Monoclinic Zn2InGa3Te8 from first principles

This crystal was derived from CdIn2Te4 (I-4) by replacing Cd by Zn, then replacing 75% of the In by Ga in an ordered pattern.

Structure relaxed by PBEsol in the program VASP. Also run on that structure: the hybrid HSEsol (VASP). Relaxed separately: the machine-learned potential PET-MAD-S 1.6.

Computing times, on virtual CPUs of a shared Intel Xeon server
Method | k-points | One run
PBEsol (VASP) | 4×4×3 | 3.8 min on 2 CPUs
HSEsol (VASP) | 2×2×2 | 7 min on 4 CPUs
PET-MAD-S 1.6 | n/a | under 1 s on 1 CPU
One run is the wall time to compute the 14-atom cell from scratch, at fixed geometry with those k-points, plus any analysis of its bands, orbitals and charges, which differs between methods.

Spin-orbit coupling is left out of the properties listed below, though the crystal holds Te.

The crystal is monoclinic (C2). Its primitive cell in extended XYZ format, in Å:
14
Lattice="-2.9798 2.9792 5.971 2.9798 -2.9792 5.971 5.9719 5.9708 0" pbc="T T T"
Zn 3.004 -2.951 5.97
Zn 2.962 2.957 5.97
Ga 0.035 0.012 5.97
Ga 5.931 -0.005 5.97
Ga 0.003 2.982 8.945
In 2.989 5.968 2.995
Te 1.696 -1.28 7.545
Te 1.588 4.585 7.555
Te 1.621 1.381 10.305
Te 4.676 4.288 4.453
Te 1.365 1.604 4.334
Te 4.281 4.669 10.424
Te 4.27 1.286 7.545
Te 4.39 7.35 7.555

Property | Method and value
Band gap (eV) | PBEsol gives 0.99, HSEsol gives 1.68
Formation energy (eV/atom) | PBEsol gives −0.322, PET-MAD-S 1.6 gives −0.495
Volume per atom (Å³) | PBEsol gives 30.35, PET-MAD-S 1.6 gives 31.45
Bulk modulus (GPa) | PET-MAD-S 1.6 gives 31
Harmonic-mean hole mass (m_e) | PBEsol gives 0.19

In PBEsol the gap is direct in this ordered cell; the valence edge is mainly Te p; the conduction edge is mainly Ga s, Te s and Te p.

At 0 K, PET-MAD-S 1.6 finds no imaginary vibration at the zone centre.